Relaxed structures: WPtCu

In WPtCu, every Cu atom was replaced by Al, Ge or Ru. Each began in the structure of WPtCu, and the atoms and the lattice relaxed within its symmetry.

WPtCu (P4/nmm), relaxed in LDA (VASP):
{"group": "P4/nmm", "origin": 2, "cell": {"a": 2.737, "c": 11.025}, "sites": [["Cu", "2c", 0.25, 0.25, 0.5668], ["Pt", "2c", 0.25, 0.25, 0.2691], ["W", "2c", 0.25, 0.25, 0.9023]]}

WPtAl (P4/nmm), relaxed in PBEsol (our DFT code):
{"group": "P4/nmm", "origin": 2, "cell": {"a": 2.746, "c": 12.007}, "sites": [["Al", "2c", 0.25, 0.25, 0.5872], ["Pt", "2c", 0.25, 0.25, 0.2549], ["W", "2c", 0.25, 0.25, 0.9095]]}

WPtAl (P4/nmm), relaxed in LDA (VASP):
{"group": "P4/nmm", "origin": 2, "cell": {"a": 2.734, "c": 11.949}, "sites": [["Al", "2c", 0.25, 0.25, 0.587], ["Pt", "2c", 0.25, 0.25, 0.2556], ["W", "2c", 0.25, 0.25, 0.9093]]}

WPtGe (P4/nmm), relaxed in PBEsol (our DFT code):
{"group": "P4/nmm", "origin": 2, "cell": {"a": 2.794, "c": 12.229}, "sites": [["Ge", "2c", 0.25, 0.25, 0.5948], ["Pt", "2c", 0.25, 0.25, 0.242], ["W", "2c", 0.25, 0.25, 0.9122]]}

WPtGe (P4/nmm), relaxed in LDA (VASP):
{"group": "P4/nmm", "origin": 2, "cell": {"a": 2.78, "c": 12.174}, "sites": [["Ge", "2c", 0.25, 0.25, 0.5945], ["Pt", "2c", 0.25, 0.25, 0.2431], ["W", "2c", 0.25, 0.25, 0.9119]]}

WPtRu (P4/nmm), relaxed in PBEsol (our DFT code):
{"group": "P4/nmm", "origin": 2, "cell": {"a": 2.71, "c": 11.992}, "sites": [["Pt", "2c", 0.25, 0.25, 0.2547], ["Ru", "2c", 0.25, 0.25, 0.5698], ["W", "2c", 0.25, 0.25, 0.9078]]}

WPtRu (P4/nmm), relaxed in LDA (VASP):
{"group": "P4/nmm", "origin": 2, "cell": {"a": 2.698, "c": 11.957}, "sites": [["Pt", "2c", 0.25, 0.25, 0.2553], ["Ru", "2c", 0.25, 0.25, 0.5699], ["W", "2c", 0.25, 0.25, 0.9077]]}

WPtRu (P4/nmm), held on the lattice of WPtCu, relaxed in r2SCAN (our DFT code):
{"group": "P4/nmm", "origin": 2, "cell": {"a": 2.757, "c": 11.192}, "sites": [["Pt", "2c", 0.25, 0.25, 0.2546], ["Ru", "2c", 0.25, 0.25, 0.5701], ["W", "2c", 0.25, 0.25, 0.9082]]}

WPtRu (P4/nmm), held on the lattice of WPtCu, relaxed in PBEsol (our DFT code):
{"group": "P4/nmm", "origin": 2, "cell": {"a": 2.747, "c": 11.13}, "sites": [["Pt", "2c", 0.25, 0.25, 0.2548], ["Ru", "2c", 0.25, 0.25, 0.5705], ["W", "2c", 0.25, 0.25, 0.9084]]}

WPtRu (P4/nmm), held on the lattice of WPtCu, relaxed in LDA (VASP):
{"group": "P4/nmm", "origin": 2, "cell": {"a": 2.737, "c": 11.025}, "sites": [["Pt", "2c", 0.25, 0.25, 0.2554], ["Ru", "2c", 0.25, 0.25, 0.5706], ["W", "2c", 0.25, 0.25, 0.9084]]}
